Relaxed structures from a DFT study of interstitial Si in HfO2 (P21/c)

They can include metastable forms and reference structures, such as a clean host or a free molecule. Learned potentials proposed many of the starting structures, and made any amorphous part.

A periodic cell (Hf24O48Si, charge +2), relaxed in r2SCAN:
73
Lattice="5.9776 -5.1817 -5.2301 5.9776 5.1817 -5.2301 3.3847 0 10.4407" pbc="T T T"
O 8.487 0.859 -7.009
Hf 10.219 -0.25 -6.734
Hf 7.29 2.385 -6.361
Hf 7.317 -2.819 -6.311
O 9.129 -1.926 -6.168
O 10.877 1.392 -5.384
O 11.538 -1.308 -5.159
O 6.229 -1.251 -5.088
O 6.248 3.913 -5.135
O 8.155 1.546 -4.452
O 8.055 -3.432 -4.4
Si 9.307 0.311 -4.343
Hf 9.836 -2.445 -4.238
Hf 12.108 0.154 -3.746
Hf 6.607 0.197 -3.616
O 8.456 -0.843 -3.417
O 10.173 1.122 -3.037
O 5.337 -3.853 -2.725
O 5.211 1.36 -2.697
O 5.764 -1.328 -2.474
O 10.817 -1.35 -2.526
O 5.837 3.833 -2.543
O 12.642 0.861 -1.854
O 7.641 -4.326 -1.808
O 2.439 0.796 -1.776
O 7.587 0.849 -1.837
Hf 4.171 -0.189 -1.501
Hf 14.465 -0.216 -1.53
Hf 9.317 -0.24 -1.429
Hf 6.481 -2.823 -1.108
Hf 6.486 2.4 -1.11
O 3.026 -1.708 -0.765
O 8.158 -1.715 -0.786
O 8.23 3.441 -0.831
O 10.03 1.263 -0.181
O 4.907 1.272 -0.104
O 10.473 -1.261 0.129
O 5.392 -1.183 0.114
O 7.208 -3.481 0.785
O 7.26 1.695 0.775
O 12.3 1.745 0.841
Hf 8.926 -2.393 1.104
Hf 3.886 -2.182 1.064
Hf 8.955 2.796 1.055
Hf 0.892 0.218 1.524
Hf 11.147 0.194 1.535
Hf 6.096 0.253 1.527
O 7.755 -0.895 1.837
O 2.63 -0.847 1.798
O 12.861 -0.838 1.792
O 7.774 4.281 1.811
O 9.539 -3.857 2.493
O 4.488 1.298 2.476
O 9.574 1.325 2.482
O 4.949 -1.43 2.728
O 10.072 -1.338 2.74
O 10.05 3.833 2.71
O 6.789 0.877 3.428
Hf 3.381 -0.207 3.701
Hf 8.505 -0.213 3.699
Hf 5.578 2.371 4.128
Hf 5.67 -2.757 4.214
O 7.342 -1.723 4.443
O 7.281 3.49 4.412
O 9.108 -3.936 5.111
O 4.014 1.26 5.098
O 9.145 1.28 5.134
O 4.542 -1.245 5.34
O 6.312 1.741 6.03
Hf 8.054 -2.403 6.339
Hf 8.015 2.848 6.294
Hf 5.164 0.221 6.743
O 6.897 -0.848 7.026

A periodic cell (Hf24O48Si, charge +4), relaxed in r2SCAN:
73
Lattice="5.9776 -5.1817 -5.2301 5.9776 5.1817 -5.2301 3.3847 0 10.4407" pbc="T T T"
O 8.39 0.829 -7.001
Hf 10.099 -0.241 -6.787
Hf 7.232 -2.704 -6.313
Hf 7.258 2.387 -6.334
O 9.028 -1.788 -6.013
O 11.411 -1.21 -5.177
O 10.654 1.187 -5.207
O 6.201 -1.203 -5.149
O 6.173 3.928 -5.131
O 7.968 1.753 -4.38
Hf 10.03 -2.364 -4.275
O 7.944 -3.219 -4.157
Hf 9.627 2.856 -4.062
Hf 6.787 0.297 -3.758
Hf 11.982 0.208 -3.621
O 8.571 -1.013 -3.38
Si 7.77 -2.358 -2.684
O 5.285 1.266 -2.717
O 10.375 1.37 -2.678
O 5.163 -3.914 -2.646
O 6.19 -1.66 -2.635
O 10.913 -1.29 -2.534
O 5.763 3.83 -2.537
O 7.587 -3.965 -1.934
O 7.628 0.844 -1.845
O 12.721 0.907 -1.794
O 2.405 0.857 -1.663
Hf 14.429 -0.209 -1.534
Hf 4.063 -0.139 -1.474
Hf 9.399 -0.098 -1.493
O 8.17 -1.816 -1.077
Hf 6.506 2.374 -1.134
Hf 6.074 -2.891 -0.82
O 3.029 -1.752 -0.775
O 8.153 3.539 -0.846
O 4.883 1.274 -0.127
O 9.963 1.308 -0.097
O 5.294 -1.25 0.103
O 10.382 -1.23 0.087
O 7.139 -3.47 0.772
O 12.257 1.747 0.811
O 7.16 1.762 0.776
Hf 8.908 -2.409 1.072
Hf 8.886 2.84 1.087
Hf 0.735 0.143 1.528
Hf 6.032 0.228 1.528
Hf 11.075 0.232 1.522
O 7.706 -0.881 1.723
O 12.773 -0.889 1.798
O 2.527 -0.754 1.815
O 7.719 4.334 1.826
O 9.546 -3.825 2.482
O 4.407 1.401 2.48
O 9.502 1.355 2.486
O 4.857 -1.28 2.725
O 9.996 -1.334 2.698
O 10.041 3.864 2.713
O 6.71 0.871 3.394
Hf 3.369 -0.163 3.696
Hf 8.439 -0.184 3.668
Hf 5.557 -2.755 4.147
Hf 5.561 2.393 4.136
O 7.282 -1.706 4.418
O 7.253 3.476 4.423
O 9.148 -3.904 5.143
O 3.966 1.276 5.105
O 9.067 1.282 5.095
O 4.493 -1.212 5.338
O 6.27 1.711 6.041
Hf 7.984 -2.41 6.265
Hf 7.971 2.794 6.286
Hf 5.12 0.205 6.757
O 6.972 -0.844 7.104

A periodic cell (Hf24O48Si), relaxed in r2SCAN:
73
Lattice="5.9776 -5.1817 -5.2301 5.9776 5.1817 -5.2301 3.3847 0 10.4407" pbc="T T T"
O 8.596 1.013 -7.125
Hf 10.305 -0.206 -6.774
Hf 7.321 -2.834 -6.306
Hf 7.264 2.385 -6.315
O 9.151 -1.965 -6.184
O 11.021 1.341 -5.375
O 11.451 -1.291 -5.153
O 6.05 -1.392 -5.076
O 6.25 3.886 -5.127
Si 8.572 0.104 -5.005
O 8.061 -3.429 -4.399
O 8.15 1.73 -4.343
Hf 9.849 -2.439 -4.201
Hf 6.605 0.118 -3.656
Hf 12.02 0.213 -3.745
O 8.538 -0.869 -3.448
O 5.369 -3.886 -2.757
O 10.418 1.326 -2.762
O 5.181 1.355 -2.673
O 5.727 -1.386 -2.461
O 10.879 -1.329 -2.545
O 5.884 3.807 -2.546
O 7.651 -4.345 -1.815
O 2.424 0.751 -1.759
O 7.559 0.804 -1.826
O 12.73 0.845 -1.847
Hf 14.45 -0.231 -1.552
Hf 4.179 -0.233 -1.485
Hf 9.336 -0.2 -1.529
Hf 6.521 -2.815 -1.113
Hf 6.464 2.358 -1.111
O 3.046 -1.746 -0.772
O 8.217 -1.722 -0.819
O 8.212 3.41 -0.849
O 4.896 1.234 -0.084
O 9.955 1.234 -0.126
O 10.506 -1.257 0.103
O 5.409 -1.224 0.117
O 12.263 1.67 0.732
O 7.259 -3.46 0.807
O 7.211 1.713 0.799
Hf 8.943 -2.382 1.088
Hf 3.898 -2.323 1.091
Hf 8.92 2.789 1.07
Hf 0.937 0.187 1.501
Hf 6.064 0.216 1.537
Hf 11.13 0.193 1.531
O 7.777 -0.872 1.814
O 2.688 -0.839 1.778
O 12.87 -0.844 1.794
O 7.749 4.303 1.773
O 9.563 -3.85 2.483
O 4.479 1.332 2.491
O 9.571 1.309 2.522
O 4.966 -1.339 2.72
O 10.036 3.814 2.71
O 10.083 -1.335 2.757
O 6.77 0.86 3.436
Hf 8.474 -0.253 3.731
Hf 3.382 -0.23 3.697
Hf 5.572 -2.837 4.109
Hf 5.583 2.375 4.131
O 7.246 -1.754 4.389
O 7.296 3.46 4.409
O 9.126 -3.994 5.098
O 4.023 1.245 5.092
O 9.041 1.268 5.144
O 4.509 -1.272 5.338
O 6.293 1.738 6.051
Hf 7.971 -2.462 6.316
Hf 8.027 2.812 6.318
Hf 5.155 0.2 6.741
O 6.869 -0.882 7.021

A periodic cell (Hf24O48Si, charge +1, atomic moments summing to 0.7 μB), relaxed in r2SCAN:
73
Lattice="5.9776 -5.1817 -5.2301 5.9776 5.1817 -5.2301 3.3847 0 10.4407" pbc="T T T"
O 8.402 0.778 -7.005
Hf 10.134 -0.222 -6.721
Hf 7.297 2.351 -6.322
O 9.011 -1.742 -6.006
O 10.859 1.253 -5.329
O 6.24 -1.275 -5.136
O 11.37 -1.206 -5.119
O 6.125 3.861 -5.091
O 8.135 -3.505 -4.378
O 8.053 1.749 -4.404
Hf 9.841 2.718 -4.207
Hf 9.882 -2.289 -4.137
Hf 6.898 0.204 -3.728
Hf 12.042 0.228 -3.703
Hf 6.575 -5.025 -3.616
O 8.639 -0.852 -3.452
O 5.34 1.316 -2.756
O 5.179 -3.814 -2.687
O 10.446 1.327 -2.748
O 5.86 -1.361 -2.55
O 10.941 -1.331 -2.512
O 5.73 3.827 -2.473
O 7.558 -4.353 -1.839
O 7.638 0.848 -1.822
O 2.525 0.934 -1.804
O 12.743 0.875 -1.803
Hf 4.318 -0.202 -1.553
Hf 9.353 -0.215 -1.537
Hf 14.44 -0.234 -1.522
Hf 6.462 -2.798 -1.105
Hf 6.515 2.379 -1.115
O 3.118 -1.913 -0.924
O 8.202 -1.753 -0.851
O 8.205 3.479 -0.833
O 9.994 1.264 -0.145
O 5.018 1.369 -0.15
O 5.459 -1.281 0.071
O 10.481 -1.255 0.097
Si 2.741 0.135 0.322
O 7.202 -3.455 0.789
O 7.242 1.734 0.796
O 12.274 1.748 0.801
Hf 8.909 -2.37 1.062
Hf 8.933 2.81 1.078
Hf 6.033 0.225 1.48
Hf 11.127 0.216 1.496
O 7.733 -0.865 1.774
O 12.852 -0.86 1.782
O 2.533 -0.841 1.757
O 7.766 4.321 1.804
O 9.552 -3.842 2.503
O 4.419 1.336 2.455
O 9.551 1.341 2.472
O 4.865 -1.325 2.675
O 10.03 -1.337 2.696
O 10.066 3.858 2.744
O 6.729 0.858 3.387
Hf 3.361 -0.181 3.714
Hf 8.457 -0.204 3.667
Hf 5.573 -2.794 4.12
Hf 10.634 -2.751 4.095
Hf 5.572 2.367 4.121
O 7.292 -1.711 4.399
O 7.27 3.435 4.394
O 9.103 -3.915 5.134
O 9.112 1.22 5.094
O 3.986 1.251 5.099
O 4.521 -1.24 5.328
O 6.282 1.707 6.008
Hf 8.007 -2.343 6.297
Hf 7.989 2.749 6.296
Hf 5.135 0.204 6.76
O 6.879 -0.831 7.023

A periodic cell (Hf24O48Si, charge +3, atomic moments summing to 0.7 μB), relaxed in r2SCAN:
73
Lattice="5.9776 -5.1817 -5.2301 5.9776 5.1817 -5.2301 3.3847 0 10.4407" pbc="T T T"
O 8.39 0.828 -6.991
Hf 10.1 -0.251 -6.757
Hf 7.231 -2.713 -6.314
Hf 7.258 2.389 -6.33
O 9.023 -1.801 -6.024
O 6.188 -1.197 -5.156
O 10.666 1.204 -5.225
O 11.38 -1.219 -5.146
O 6.17 3.937 -5.128
O 7.953 1.787 -4.379
O 7.878 -3.231 -4.241
Hf 9.937 -2.406 -4.191
Hf 9.64 2.849 -4.077
Hf 6.789 0.303 -3.748
Hf 11.955 0.191 -3.642
O 8.525 -0.859 -3.439
Si 7.911 -2.351 -2.688
O 6.247 -1.676 -2.652
O 5.266 1.283 -2.701
O 10.371 1.357 -2.688
O 5.163 -3.912 -2.648
O 10.9 -1.299 -2.512
O 5.763 3.842 -2.525
O 7.611 -3.983 -1.942
O 7.608 0.88 -1.822
O 12.713 0.9 -1.802
O 2.401 0.847 -1.676
Hf 14.417 -0.212 -1.54
Hf 4.07 -0.13 -1.463
Hf 9.374 -0.088 -1.502
Hf 6.467 2.392 -1.105
O 8.121 -1.766 -1.02
Hf 6.117 -2.884 -0.858
O 3.024 -1.745 -0.784
O 8.141 3.548 -0.834
O 4.875 1.264 -0.106
O 9.965 1.31 -0.104
O 5.298 -1.256 0.091
O 10.382 -1.227 0.087
O 7.143 -3.491 0.765
O 12.26 1.749 0.818
O 7.173 1.752 0.784
Hf 8.903 -2.404 1.063
Hf 8.885 2.841 1.083
Hf 0.743 0.166 1.526
Hf 6.041 0.22 1.522
Hf 11.081 0.229 1.524
O 7.71 -0.903 1.751
O 12.778 -0.885 1.804
O 2.537 -0.754 1.805
O 7.706 4.322 1.827
O 9.544 -3.832 2.471
O 4.496 1.302 2.485
O 9.511 1.354 2.482
O 4.865 -1.317 2.722
O 10.007 -1.334 2.693
O 10.037 3.864 2.711
O 6.748 0.877 3.402
Hf 3.379 -0.171 3.684
Hf 8.449 -0.192 3.673
Hf 5.566 -2.766 4.145
Hf 5.562 2.381 4.126
O 7.278 -1.707 4.424
O 7.248 3.478 4.429
O 9.104 -3.91 5.126
O 3.969 1.278 5.094
O 9.065 1.29 5.096
O 4.496 -1.211 5.337
O 6.27 1.712 6.043
Hf 8.004 -2.411 6.271
Hf 7.974 2.801 6.293
Hf 5.126 0.205 6.757
O 6.986 -0.843 7.107

A periodic cell (Hf24O48Si, charge +3, atomic moments summing to 0.7 μB), relaxed in r2SCAN:
73
Lattice="5.9776 -5.1817 -5.2301 5.9776 5.1817 -5.2301 3.3847 0 10.4407" pbc="T T T"
O 8.596 1.057 -7.179
Hf 10.289 -0.291 -6.738
Hf 7.403 -2.797 -6.421
Hf 7.164 2.411 -6.251
O 9.014 -1.671 -6.046
O 10.836 1.282 -5.377
O 6.125 -1.314 -5.212
O 11.342 -1.243 -5.132
O 6.218 3.984 -5.149
O 8.023 -3.461 -4.506
O 8.017 1.7 -4.478
Hf 9.767 2.802 -4.171
Hf 9.752 -2.364 -4.14
Hf 6.826 0.188 -3.695
Hf 11.975 0.226 -3.731
O 8.519 -0.901 -3.433
Hf 3.81 -2.618 -2.781
O 10.373 1.348 -2.768
O 5.335 -3.937 -2.672
O 5.29 1.345 -2.74
O 10.875 -1.316 -2.546
O 5.807 3.831 -2.515
O 5.671 -1.362 -2.373
O 7.651 -4.298 -1.843
O 12.675 0.84 -1.825
O 2.513 0.876 -1.837
O 7.588 0.855 -1.849
Hf 9.317 -0.216 -1.568
Hf 14.406 -0.23 -1.633
Hf 4.283 -0.028 -1.489
Hf 6.518 -2.796 -1.061
Hf 6.505 2.404 -1.102
O 3.085 -1.759 -0.977
O 8.207 3.462 -0.851
O 8.187 -1.721 -0.828
O 4.896 1.344 -0.111
O 10.006 1.251 -0.135
O 10.49 -1.253 0.054
O 5.302 -1.2 0.137
O 12.366 1.788 0.721
O 7.171 -3.418 0.823
O 7.21 1.749 0.783
Hf 8.915 2.827 1.04
Hf 8.916 -2.365 1.057
Hf 11.108 0.16 1.443
Hf 0.941 0.231 1.529
Hf 6.014 0.238 1.489
O 2.612 -0.871 1.744
O 7.775 -0.793 1.711
O 7.73 4.339 1.744
O 12.846 -0.844 1.787
O 9.568 -3.825 2.446
O 4.434 1.345 2.464
O 9.589 1.341 2.489
O 4.923 -1.337 2.688
O 10.096 -1.286 2.658
O 10.046 3.838 2.678
O 6.729 0.852 3.403
Hf 8.472 -0.112 3.56
Hf 3.389 -0.192 3.663
Hf 5.478 -2.811 4.042
Hf 5.564 2.394 4.097
O 7.333 -1.807 4.153
O 7.321 3.434 4.362
O 9.051 -3.841 4.97
O 9.085 1.239 5.094
O 4.002 1.268 5.066
O 4.531 -1.256 5.291
Si 8.234 -2.444 5.358
O 6.284 1.783 6.013
Hf 8 2.824 6.28
Hf 5.131 0.244 6.685
O 6.849 -0.782 6.97

A periodic cell (Hf24O48Si, charge +2), relaxed in r2SCAN:
73
Lattice="5.9776 -5.1817 -5.2301 5.9776 5.1817 -5.2301 3.3847 0 10.4407" pbc="T T T"
O 8.52 0.888 -7.027
Hf 10.242 -0.176 -6.8
Hf 7.295 -2.781 -6.319
Hf 7.302 2.378 -6.341
O 9.05 -1.705 -6.029
O 10.819 1.279 -5.223
O 6.229 -1.251 -5.149
O 11.366 -1.228 -5.147
O 6.191 3.872 -5.147
O 8.001 1.737 -4.412
O 7.976 -3.387 -4.284
Hf 9.873 -2.378 -4.231
Hf 9.642 2.813 -4.046
Hf 6.783 0.289 -3.752
Hf 11.976 0.152 -3.617
O 8.472 -0.998 -3.337
O 5.359 -3.849 -2.875
O 10.373 1.338 -2.683
O 5.274 1.357 -2.737
O 5.749 -1.224 -2.645
O 10.879 -1.313 -2.545
O 5.803 3.835 -2.524
Hf 7.306 -2.537 -2.35
O 7.635 -4.433 -1.819
O 7.596 0.834 -1.807
O 12.671 0.804 -1.75
O 2.489 0.869 -1.764
Hf 4.174 -0.232 -1.551
Hf 14.433 -0.217 -1.539
Hf 9.381 -0.132 -1.491
Hf 6.465 2.365 -1.1
O 8.355 -1.775 -0.833
O 3.051 -1.728 -0.771
O 8.199 3.392 -0.843
Si 6.1 -2.765 -0.253
O 4.86 1.223 -0.112
O 9.966 1.272 -0.082
O 10.53 -1.228 0.119
O 5.33 -1.309 0.236
O 12.269 1.743 0.795
O 7.135 1.777 0.833
O 7.066 -3.309 1.012
Hf 8.969 -2.353 1.114
Hf 8.899 2.803 1.087
Hf 0.83 0.076 1.469
Hf 11.137 0.229 1.529
Hf 6.019 0.239 1.575
O 7.769 -0.804 1.745
O 2.604 -0.843 1.792
O 12.864 -0.846 1.796
O 7.751 4.373 1.76
O 9.54 -3.83 2.49
O 9.562 1.335 2.501
O 4.415 1.372 2.505
O 10.059 -1.337 2.708
O 10.027 3.849 2.72
O 4.906 -1.327 2.76
O 6.723 0.848 3.439
Hf 3.364 -0.23 3.728
Hf 8.468 -0.207 3.671
Hf 5.562 -2.792 4.142
Hf 5.553 2.38 4.148
O 7.304 -1.748 4.357
O 7.28 3.431 4.381
O 9.154 -3.952 5.047
O 3.976 1.258 5.129
O 9.091 1.255 5.082
O 4.492 -1.258 5.359
O 6.276 1.728 6.035
Hf 7.981 -2.377 6.247
Hf 7.983 2.79 6.285
Hf 5.11 0.208 6.756
O 6.814 -0.88 7.029

A periodic cell (Hf24O48Si, charge +1, atomic moments summing to 0.7 μB), relaxed in r2SCAN:
73
Lattice="5.9776 -5.1817 -5.2301 5.9776 5.1817 -5.2301 3.3847 0 10.4407" pbc="T T T"
O 8.485 0.909 -7.065
Hf 10.184 -0.238 -6.754
Hf 7.299 2.393 -6.353
Hf 7.333 -2.819 -6.304
O 9.144 -1.936 -6.186
O 10.855 1.38 -5.367
O 11.598 -1.338 -5.208
O 6.223 -1.254 -5.087
O 6.248 3.928 -5.142
O 8.061 -3.411 -4.399
Si 9.371 0.279 -4.368
O 8.183 1.566 -4.44
Hf 9.876 -2.372 -4.238
Hf 12.008 0.126 -3.745
Hf 6.647 0.187 -3.625
O 8.474 -0.844 -3.399
O 10.159 1.18 -2.974
O 5.332 -3.852 -2.723
O 5.227 1.347 -2.709
O 5.837 3.826 -2.571
O 10.854 -1.35 -2.457
O 5.767 -1.333 -2.474
O 7.637 -4.326 -1.806
O 2.445 0.79 -1.774
O 7.588 0.825 -1.826
O 12.647 0.866 -1.848
Hf 4.188 -0.19 -1.499
Hf 14.442 -0.214 -1.546
Hf 9.319 -0.244 -1.425
Hf 6.475 -2.834 -1.088
Hf 6.484 2.391 -1.131
O 8.25 3.422 -0.856
O 3.032 -1.7 -0.764
O 8.152 -1.726 -0.785
O 10.032 1.254 -0.164
O 4.913 1.26 -0.109
O 10.453 -1.272 0.147
O 5.394 -1.195 0.116
O 7.19 -3.491 0.791
O 7.259 1.684 0.767
O 12.306 1.737 0.816
Hf 8.899 -2.407 1.111
Hf 3.872 -2.19 1.08
Hf 8.932 2.809 1.058
Hf 0.898 0.238 1.515
Hf 11.128 0.205 1.525
Hf 6.083 0.256 1.524
O 7.749 -0.895 1.838
O 2.636 -0.826 1.793
O 12.841 -0.844 1.78
O 7.742 4.259 1.818
O 9.542 -3.86 2.496
O 4.495 1.319 2.481
O 9.551 1.329 2.482
O 4.954 -1.401 2.729
O 10.046 3.836 2.707
O 10.067 -1.335 2.751
O 6.793 0.879 3.427
Hf 3.381 -0.202 3.701
Hf 8.506 -0.211 3.699
Hf 5.58 2.365 4.144
Hf 5.655 -2.769 4.195
O 7.33 -1.717 4.44
O 7.285 3.482 4.422
O 9.109 -3.929 5.106
O 4.012 1.255 5.106
O 9.161 1.281 5.133
O 4.537 -1.245 5.342
O 6.321 1.73 6.041
Hf 8.05 -2.403 6.332
Hf 8.027 2.852 6.297
Hf 5.162 0.215 6.749
O 6.889 -0.86 7.03

A periodic cell (Hf24O48Si, charge +1, atomic moments summing to 0.7 μB), relaxed in r2SCAN:
73
Lattice="5.9776 -5.1817 -5.2301 5.9776 5.1817 -5.2301 3.3847 0 10.4407" pbc="T T T"
O 8.462 0.857 -7.029
Hf 10.182 -0.231 -6.759
Hf 7.271 -2.831 -6.321
Hf 7.293 2.36 -6.296
O 8.97 -1.722 -6.049
O 10.892 1.24 -5.377
O 6.214 -1.27 -5.122
O 11.274 -1.26 -5.1
O 6.215 3.899 -5.103
O 7.999 -3.481 -4.442
O 8.027 1.679 -4.427
Hf 9.682 -2.352 -4.152
Hf 9.772 2.739 -4.137
Hf 6.845 0.21 -3.689
Hf 11.862 0.169 -3.608
O 8.516 -0.908 -3.39
O 5.303 -3.877 -2.751
O 10.177 1.242 -2.662
O 5.262 1.322 -2.726
O 5.762 -1.365 -2.504
O 10.856 -1.355 -2.516
O 5.773 3.835 -2.492
O 7.605 -4.327 -1.814
O 2.475 0.84 -1.8
O 7.524 0.822 -1.764
O 12.588 0.611 -1.633
Hf 4.186 -0.225 -1.533
Hf 9.281 -0.212 -1.502
Hf 14.408 -0.25 -1.528
Hf 6.432 -2.825 -1.178
Hf 6.41 2.381 -1.097
Hf 11.547 2.32 -1.031
O 3.07 -1.756 -0.796
O 8.173 -1.775 -0.792
O 8.138 3.432 -0.812
O 4.807 1.269 -0.124
O 9.927 1.217 -0.048
O 10.538 -1.262 0.082
O 5.436 -1.241 0.13
O 7.288 -3.445 0.808
O 7.146 1.745 0.811
O 12.287 1.725 0.839
Hf 9.118 -2.43 0.991
Hf 8.877 2.812 1.101
Hf 0.887 0.173 1.512
Hf 11.117 0.228 1.537
Hf 5.879 0.38 1.486
O 7.518 -1.064 1.785
O 2.611 -0.896 1.815
O 12.821 -0.888 1.788
O 7.689 4.343 1.785
Si 6.422 -2.372 1.876
O 9.549 -3.867 2.474
O 9.503 1.309 2.517
O 4.38 1.375 2.492
O 9.954 -1.33 2.673
O 4.933 -1.224 2.73
O 10.021 3.818 2.719
O 6.746 0.863 3.355
Hf 3.314 -0.248 3.698
Hf 8.458 -0.203 3.737
Hf 5.606 2.367 4.107
O 7.349 3.346 4.387
O 7.27 -1.692 4.459
O 9.083 -3.943 5.075
O 4.025 1.237 5.088
O 9.094 1.225 5.117
O 4.459 -1.281 5.343
O 6.284 1.706 6.025
Hf 8.039 -2.394 6.301
Hf 8.011 2.784 6.313
Hf 5.146 0.162 6.753
O 6.857 -0.884 7.035

A periodic cell (Hf24O48Si), relaxed in r2SCAN:
73
Lattice="5.9776 -5.1817 -5.2301 5.9776 5.1817 -5.2301 3.3847 0 10.4407" pbc="T T T"
O 8.413 0.8 -7.005
Hf 10.16 -0.209 -6.726
Hf 7.246 -2.76 -6.308
Hf 7.279 2.348 -6.303
O 9.018 -1.73 -6.031
O 10.858 1.262 -5.328
O 6.237 -1.276 -5.132
O 11.369 -1.205 -5.119
O 6.038 3.802 -5.078
O 8.109 -3.418 -4.386
O 8.061 1.738 -4.418
Hf 9.846 -2.328 -4.157
Hf 9.83 2.772 -4.184
Hf 6.662 -5.043 -3.675
Hf 6.915 0.205 -3.737
Hf 12.023 0.225 -3.698
O 8.656 -0.831 -3.456
O 5.366 1.326 -2.761
O 5.199 -3.819 -2.687
O 10.443 1.343 -2.74
O 5.895 -1.37 -2.55
O 10.929 -1.334 -2.51
O 5.731 3.832 -2.468
O 7.579 -4.348 -1.842
O 7.642 0.857 -1.82
O 12.736 0.874 -1.798
O 2.582 0.956 -1.817
Hf 4.392 -0.173 -1.55
Hf 9.352 -0.218 -1.537
Hf 14.439 -0.236 -1.499
Hf 6.462 -2.819 -1.111
Hf 6.527 2.405 -1.116
O 3.083 -1.86 -0.899
O 8.202 -1.753 -0.845
O 8.213 3.489 -0.801
O 5.058 1.366 -0.154
O 9.993 1.26 -0.137
Si 2.565 0.068 0.047
O 5.465 -1.276 0.073
O 10.476 -1.258 0.106
O 7.206 -3.467 0.794
O 7.259 1.736 0.806
O 12.265 1.753 0.816
Hf 8.912 -2.381 1.067
Hf 8.934 2.82 1.091
Hf 6.034 0.231 1.477
Hf 11.12 0.219 1.509
O 2.554 -0.911 1.798
O 7.736 -0.869 1.773
O 12.831 -0.863 1.79
O 7.76 4.321 1.82
O 9.575 -3.853 2.519
O 4.43 1.334 2.455
O 9.548 1.344 2.484
O 4.909 -1.319 2.685
O 10.025 -1.338 2.707
O 10.068 3.858 2.754
O 6.736 0.863 3.384
Hf 3.359 -0.188 3.68
Hf 8.452 -0.215 3.674
Hf 5.576 -2.795 4.131
Hf 5.558 2.362 4.114
O 7.289 -1.711 4.409
O 7.231 3.446 4.397
O 9.033 -3.901 5.135
O 3.976 1.246 5.099
O 9.107 1.2 5.096
O 4.532 -1.243 5.336
O 6.273 1.689 5.994
Hf 8.023 -2.362 6.315
Hf 7.962 2.753 6.321
Hf 5.148 0.192 6.76
O 6.901 -0.83 7.036

A periodic cell (Hf24O48Si, charge +3, atomic moments summing to 0.7 μB), relaxed in r2SCAN:
73
Lattice="5.9776 -5.1817 -5.2301 5.9776 5.1817 -5.2301 3.3847 0 10.4407" pbc="T T T"
O 8.54 0.913 -7.051
Hf 10.232 -0.177 -6.796
Hf 7.294 -2.786 -6.319
Hf 7.307 2.379 -6.349
O 9.045 -1.691 -6.014
O 10.926 1.325 -5.274
O 6.224 -1.263 -5.114
O 11.361 -1.224 -5.143
O 6.189 3.856 -5.148
O 8.041 1.695 -4.436
O 7.995 -3.404 -4.277
Hf 9.897 -2.395 -4.237
Hf 9.652 2.816 -4.063
Hf 6.773 0.307 -3.752
Hf 11.973 0.125 -3.604
O 8.467 -1.036 -3.315
O 5.412 -3.803 -2.881
O 10.353 1.308 -2.706
O 5.274 1.364 -2.741
O 5.752 -1.231 -2.588
Hf 7.282 -2.544 -2.472
O 10.861 -1.326 -2.537
O 5.794 3.849 -2.52
O 7.616 -4.382 -1.778
O 12.671 0.809 -1.759
O 2.492 0.883 -1.768
O 7.599 0.857 -1.832
Hf 4.166 -0.216 -1.556
Hf 14.432 -0.222 -1.537
Hf 9.341 -0.146 -1.491
Hf 6.471 2.373 -1.098
O 8.11 -1.769 -0.781
O 3.061 -1.708 -0.753
O 8.187 3.412 -0.834
Si 6.216 -2.736 -0.178
O 4.866 1.212 -0.107
O 9.957 1.269 -0.1
O 10.45 -1.234 0.091
O 5.415 -1.326 0.207
O 12.258 1.739 0.781
O 7.144 1.768 0.823
O 7.131 -3.354 1.024
Hf 8.992 -2.353 1.137
Hf 8.905 2.803 1.085
Hf 0.821 0.045 1.462
Hf 11.129 0.232 1.521
Hf 6.038 0.242 1.585
O 2.594 -0.851 1.81
O 7.772 -0.82 1.771
O 12.86 -0.838 1.799
O 7.742 4.349 1.777
O 9.545 -3.828 2.494
O 9.57 1.332 2.499
O 4.418 1.362 2.507
O 4.901 -1.337 2.734
O 10.072 -1.333 2.719
O 10.034 3.852 2.718
O 6.735 0.856 3.439
Hf 3.359 -0.224 3.729
Hf 8.471 -0.21 3.682
Hf 5.552 -2.798 4.125
Hf 5.554 2.371 4.145
O 7.298 -1.749 4.356
O 7.262 3.446 4.396
O 9.164 -3.964 5.047
O 3.961 1.272 5.125
O 9.102 1.26 5.084
O 4.49 -1.25 5.344
O 6.262 1.735 6.036
Hf 7.952 -2.371 6.24
Hf 7.965 2.791 6.283
Hf 5.103 0.207 6.752
O 6.82 -0.868 7.026
